Ta2NbGe4Si2 (C222)

The starting structure is that of TaGe2 (P6_222), with 1/3 of the Ta replaced by Nb and 1/3 of the Ge replaced by Si in one ordered arrangement.

Method
We optimised the atoms and lattice with plane-wave PBEsol in GPAW, keeping the symmetry. For comparison we relaxed it with the machine-learned potential PET-OMat-S, r2SCAN (our DFT code) and PBE (our DFT code).

Computing times, on virtual CPUs of a shared Intel Xeon (Granite Rapids) server
Method | k-points | One run
PBEsol (GPAW) | 8×8×5 | not given
PBE (our DFT code) | 8×8×5 | 51 s on 1 CPU
r2SCAN (our DFT code) | 8×8×5 | 25 s on 4 CPUs
PET-OMat-S | n/a | under 1 s on 1 CPU
One run is the wall time to compute the 9-atom cell from scratch, at fixed geometry with those k-points, plus any analysis of its bands, orbitals and charges, which differs between methods.

The density of states is a broadened average over interpolated bands, and can be 20% or more from the value at the Fermi level itself.

Structure
data_Ta2NbGe4Si2
_symmetry_space_group_name_H-M 'C222'
_symmetry_Int_Tables_number 21
_cell_length_a 4.888
_cell_length_b 8.458
_cell_length_c 6.684
_cell_angle_alpha 90
_cell_angle_beta 90
_cell_angle_gamma 90
loop_
_atom_site_label
_atom_site_fract_x
_atom_site_fract_y
_atom_site_fract_z
Si1 0 0.3395 0.5
Ge1 0.2432 0.5835 0.1695
Nb1 0 0 0.5
Ta1 0.25 0.25 0.1716

Properties
Property | PBEsol | PET-OMat-S | r2SCAN | PBE
Formation energy (eV/atom) | −0.436 | −0.326 | −0.304 | −0.326
Volume per atom (Å³) | 15.35 | 15.88 | 15.53 | 15.84
Bulk modulus (GPa) | n/a | 160 | n/a | n/a
Density of states at E_F (states/eV per atom) | 0.39 | n/a | 0.36 | 0.40
Shear modulus (GPa) | n/a | 104 | n/a | n/a
Highest phonon at Γ (cm⁻¹) | n/a | 363 | n/a | n/a

It has no band gap in PBEsol, and the states at the Fermi level are mainly Ta d and Nb d.

Stability
At 0 K, PBEsol in our DFT code finds no imaginary vibration at the zone centre.